Relaxed structures: CdTeMoO6

A uniaxial stress strained a sheet of CdTeMoO6 in its plane, at right angles to a shortest lattice vector. Positive strain is tensile. The atoms and the rest of the lattice relaxed, so that the only stress is the imposed one.

A sheet of CdTeMoO6, relaxed in PBEsol (VASP):
18
Lattice="0 5.254 0 -5.254 0 0 0 0 20.8565" pbc="T T F"
O -4.286 1.659 6.528
O -0.968 3.595 6.528
Mo 0 2.627 7.559
Te -2.627 0 8.05
O -1.158 1.469 8.458
O -4.096 3.785 8.458
O -3.655 1.028 9.29
O -1.599 4.226 9.29
Cd 0 0 10.428
Cd -2.627 2.627 10.428
O -1.028 1.599 11.567
O -4.226 3.655 11.567
O -3.785 1.158 12.398
O -1.469 4.096 12.398
Te 0 2.627 12.806
Mo -2.627 0 13.297
O -1.659 0.968 14.329
O -3.595 4.286 14.329

A sheet of CdTeMoO6, relaxed in r2SCAN+rVV10 (VASP):
18
Lattice="0 5.2563 0 -5.2563 0 0 0 0 20.8565" pbc="T T F"
O -4.297 1.669 6.535
O -0.959 3.587 6.535
Mo 0 2.628 7.565
Te -2.628 0 8.062
O -1.158 1.47 8.476
O -4.099 3.786 8.476
O -3.645 1.017 9.287
O -1.611 4.239 9.287
Cd 0 0 10.428
Cd -2.628 2.628 10.428
O -1.017 1.611 11.569
O -4.239 3.645 11.569
O -3.786 1.158 12.381
O -1.47 4.099 12.381
Te 0 2.628 12.794
Mo -2.628 0 13.291
O -1.669 0.959 14.321
O -3.587 4.297 14.321

A sheet of CdTeMoO6, -3% uniaxial strain in its plane, at right angles to a shortest lattice vector, relaxed in r2SCAN (VASP):
18
Lattice="0 5.3878 0 -5.1193 0 0 0 0 20.8565" pbc="T T F"
O -4.226 1.661 6.478
O -0.893 3.727 6.478
Mo 0 2.694 7.506
Te -2.56 0 8.047
O -1.229 1.616 8.422
O -3.891 3.772 8.422
O -3.623 0.958 9.277
O -1.496 4.43 9.277
Cd -2.56 2.694 10.249
Cd 0 0 10.607
O -1.063 1.736 11.579
O -4.056 3.651 11.579
O -3.788 1.078 12.434
O -1.331 4.31 12.434
Te 0 2.694 12.81
Mo -2.56 0 13.35
O -1.667 1.033 14.378
O -3.453 4.355 14.378

A sheet of CdTeMoO6, -3% uniaxial strain in its plane, at right angles to a shortest lattice vector, relaxed in PBEsol (VASP):
18
Lattice="0 5.3607 0 -5.0964 0 0 0 0 20.8565" pbc="T T F"
O -4.197 1.644 6.49
O -0.899 3.717 6.49
Mo 0 2.68 7.517
Te -2.548 0 8.034
O -1.223 1.603 8.423
O -3.873 3.758 8.423
O -3.622 0.974 9.276
O -1.475 4.386 9.276
Cd -2.548 2.68 10.257
Cd 0 0 10.6
O -1.074 1.706 11.58
O -4.023 3.655 11.58
O -3.772 1.078 12.434
O -1.325 4.283 12.434
Te 0 2.68 12.823
Mo -2.548 0 13.339
O -1.649 1.037 14.367
O -3.447 4.324 14.367

A sheet of CdTeMoO6, -1.5% uniaxial strain in its plane, at right angles to a shortest lattice vector, relaxed in r2SCAN (VASP):
18
Lattice="0 5.3432 0 -5.1985 0 0 0 0 20.8565" pbc="T T F"
O -4.292 1.653 6.502
O -0.906 3.691 6.502
Mo 0 2.672 7.532
Te -2.599 0 8.057
O -1.221 1.575 8.443
O -3.978 3.768 8.443
O -3.653 0.972 9.286
O -1.546 4.372 9.286
Cd -2.599 2.672 10.303
Cd 0 0 10.553
O -1.054 1.7 11.571
O -4.145 3.643 11.571
O -3.82 1.097 12.413
O -1.379 4.247 12.413
Te 0 2.672 12.8
Mo -2.599 0 13.324
O -1.693 1.019 14.354
O -3.506 4.324 14.354

A sheet of CdTeMoO6, -1.5% uniaxial strain in its plane, at right angles to a shortest lattice vector, relaxed in PBEsol (VASP):
18
Lattice="0 5.3166 0 -5.1752 0 0 0 0 20.8565" pbc="T T F"
O -4.258 1.64 6.514
O -0.917 3.677 6.514
Mo 0 2.658 7.544
Te -2.588 0 8.044
O -1.212 1.559 8.444
O -3.963 3.758 8.444
O -3.651 0.99 9.285
O -1.524 4.327 9.285
Cd -2.588 2.658 10.313
Cd 0 0 10.544
O -1.063 1.669 11.572
O -4.112 3.648 11.572
O -3.8 1.099 12.413
O -1.376 4.217 12.413
Te 0 2.658 12.812
Mo -2.588 0 13.313
O -1.671 1.018 14.342
O -3.504 4.298 14.342

A sheet of CdTeMoO6, +1.5% uniaxial strain in its plane, at right angles to a shortest lattice vector, relaxed in r2SCAN (VASP):
18
Lattice="0 5.2083 0 -5.3568 0 0 0 0 20.8565" pbc="T T F"
O -4.339 1.696 6.508
O -1.018 3.512 6.508
Mo 0 2.604 7.537
Te -2.678 0 8.063
O -1.1 1.382 8.445
O -4.257 3.826 8.445
O -3.651 1.053 9.291
O -1.706 4.155 9.291
Cd 0 0 10.303
Cd -2.678 2.604 10.554
O -0.972 1.551 11.566
O -4.385 3.657 11.566
O -3.779 1.222 12.411
O -1.578 3.986 12.411
Te 0 2.604 12.794
Mo -2.678 0 13.319
O -1.661 0.908 14.349
O -3.696 4.301 14.349

A sheet of CdTeMoO6, +1.5% uniaxial strain in its plane, at right angles to a shortest lattice vector, relaxed in PBEsol (VASP):
18
Lattice="0 5.191 0 -5.3328 0 0 0 0 20.8565" pbc="T T F"
O -4.318 1.676 6.523
O -1.015 3.515 6.523
Mo 0 2.595 7.553
Te -2.666 0 8.053
O -1.106 1.383 8.449
O -4.226 3.808 8.449
O -3.658 1.061 9.292
O -1.674 4.13 9.292
Cd 0 0 10.316
Cd -2.666 2.595 10.54
O -0.992 1.534 11.565
O -4.341 3.657 11.565
O -3.773 1.212 12.408
O -1.56 3.979 12.408
Te 0 2.595 12.803
Mo -2.666 0 13.304
O -1.652 0.92 14.334
O -3.681 4.271 14.334

A sheet of CdTeMoO6, +3% uniaxial strain in its plane, at right angles to a shortest lattice vector, relaxed in r2SCAN (VASP):
18
Lattice="0 5.1632 0 -5.436 0 0 0 0 20.8565" pbc="T T F"
O -4.408 1.684 6.505
O -1.028 3.479 6.505
Mo 0 2.582 7.532
Te -2.718 0 8.07
O -1.093 1.348 8.437
O -4.343 3.815 8.437
O -3.68 1.061 9.297
O -1.756 4.102 9.297
Cd 0 0 10.25
Cd -2.718 2.582 10.607
O -0.962 1.52 11.56
O -4.474 3.643 11.56
O -3.811 1.234 12.42
O -1.625 3.929 12.42
Te 0 2.582 12.786
Mo -2.718 0 13.324
O -1.69 0.898 14.351
O -3.746 4.265 14.351

A sheet of CdTeMoO6, +3% uniaxial strain in its plane, at right angles to a shortest lattice vector, relaxed in PBEsol (VASP):
18
Lattice="0 5.1452 0 -5.4116 0 0 0 0 20.8565" pbc="T T F"
O -4.382 1.668 6.519
O -1.03 3.477 6.519
Mo 0 2.573 7.546
Te -2.706 0 8.061
O -1.094 1.344 8.438
O -4.317 3.802 8.438
O -3.685 1.072 9.298
O -1.727 4.074 9.298
Cd 0 0 10.257
Cd -2.706 2.573 10.599
O -0.979 1.501 11.558
O -4.433 3.644 11.558
O -3.8 1.229 12.418
O -1.611 3.916 12.418
Te 0 2.573 12.795
Mo -2.706 0 13.311
O -1.676 0.905 14.338
O -3.736 4.241 14.338

A sheet of CdTeMoO6, +3% uniaxial strain in its plane, at right angles to a shortest lattice vector, relaxed in LDA (GPAW):
18
Lattice="0 5.0691 0 -5.3242 0 0 0 0 20.8565" pbc="T T F"
O -4.317 1.636 6.615
O -1.007 3.433 6.615
Mo 0 2.535 7.624
Te -2.662 0 8.098
O -1.09 1.329 8.499
O -4.234 3.74 8.499
O -3.636 1.053 9.316
O -1.688 4.016 9.316
Cd 0 0 10.282
Cd -2.662 2.535 10.575
O -0.974 1.481 11.54
O -4.35 3.588 11.54
O -3.752 1.205 12.358
O -1.572 3.864 12.358
Te 0 2.535 12.759
Mo -2.662 0 13.232
O -1.655 0.899 14.241
O -3.669 4.17 14.241

A sheet of CdTeMoO6, +3% uniaxial strain in its plane, at right angles to a shortest lattice vector, relaxed in r2SCAN+rVV10 (VASP):
18
Lattice="0 5.1448 0 -5.4141 0 0 0 0 20.8565" pbc="T T F"
O -4.395 1.675 6.525
O -1.019 3.47 6.525
Mo 0 2.572 7.55
Te -2.707 0 8.07
O -1.096 1.346 8.454
O -4.318 3.798 8.454
O -3.675 1.061 9.294
O -1.739 4.084 9.294
Cd 0 0 10.262
Cd -2.707 2.572 10.595
O -0.968 1.512 11.563
O -4.446 3.633 11.563
O -3.803 1.226 12.402
O -1.611 3.919 12.402
Te 0 2.572 12.787
Mo -2.707 0 13.306
O -1.688 0.898 14.332
O -3.726 4.247 14.332

A sheet of CdTeMoO6, +3% uniaxial strain in its plane, at right angles to a shortest lattice vector, other dimensions held, relaxed in r2SCAN (VASP):
18
Lattice="0 5.2776 0 -5.436 0 0 0 0 20.8565" pbc="T T F"
O -4.422 1.728 6.553
O -1.013 3.55 6.553
Mo 0 2.639 7.581
Te -2.718 0 8.101
O -1.12 1.405 8.47
O -4.316 3.873 8.47
O -3.694 1.052 9.322
O -1.741 4.226 9.322
Cd 0 0 10.301
Cd -2.718 2.639 10.556
O -0.976 1.587 11.534
O -4.459 3.691 11.534
O -3.838 1.234 12.387
O -1.598 4.044 12.387
Te 0 2.639 12.756
Mo -2.718 0 13.275
O -1.704 0.911 14.303
O -3.731 4.366 14.303

A sheet of CdTeMoO6, +3% uniaxial strain in its plane, at right angles to a shortest lattice vector, other dimensions held, relaxed in PBEsol (VASP):
18
Lattice="0 5.254 0 -5.4116 0 0 0 0 20.8565" pbc="T T F"
O -4.399 1.707 6.561
O -1.012 3.547 6.561
Mo 0 2.627 7.59
Te -2.706 0 8.091
O -1.123 1.401 8.467
O -4.289 3.853 8.467
O -3.7 1.062 9.323
O -1.712 4.192 9.323
Cd 0 0 10.308
Cd -2.706 2.627 10.549
O -0.994 1.565 11.533
O -4.418 3.689 11.533
O -3.829 1.226 12.389
O -1.583 4.028 12.389
Te 0 2.627 12.765
Mo -2.706 0 13.267
O -1.693 0.92 14.295
O -3.718 4.334 14.295
